Hg3ZnS2Se2 (I4/mmm)

Hg3ZnS2Se2 was built from Cd3ZnS2Se2 (I4/mmm; itself made from CdS by substitution) by replacing Cd by Hg.

The geometry is from PBE (VASP, 450 eV cutoff) under symmetry constraints. Values from the machine-learned potential PET-OMAD-S follow a separate relaxation.

Computing times, on virtual CPUs of a shared server
Method | k-points | One run
PBE (VASP) | 9×9×9 | 3.9 min on 2 CPUs
PET-OMAD-S | n/a | under 1 s on 1 CPU
One run is the wall time to compute the 8-atom cell from scratch, at fixed geometry with those k-points, plus any analysis of its bands, orbitals and charges, which differs between methods.

A machine-learned potential finds that this structure, once disturbed, distorts and gains at least 135 meV per atom. The density of states is a broadened average over interpolated bands, and can be 20% or more from the value at the Fermi level itself. The formation energy's elemental references include the S8 molecule.

data_Hg3ZnS2Se2
_symmetry_space_group_name_H-M 'I4/mmm'
_symmetry_Int_Tables_number 139
_cell_length_a 5.587
_cell_length_b 5.587
_cell_length_c 11.338
_cell_angle_alpha 90
_cell_angle_beta 90
_cell_angle_gamma 90
loop_
_atom_site_label
_atom_site_fract_x
_atom_site_fract_y
_atom_site_fract_z
S1 0 0 0.216
Zn1 0 0 0
Se1 0 0.5 0
Hg1 0 0.5 0.25
Hg2 0 0 0.5

Method | Formation energy (eV/atom) | Volume per atom (Å³) | Bulk modulus (GPa) | Density of states at E_F (states/eV per atom)
PBE | −0.094 | 22.12 | n/a | 0.36
PET-OMAD-S | −0.174 | 20.61 | 73 | n/a

It has no band gap in PBE, and the states at the Fermi level are mainly Se p and S p.

At 0 K, PET-OMAD-S finds it unstable, with imaginary vibration in a supercell of 64 atoms (down to 125i cm⁻¹).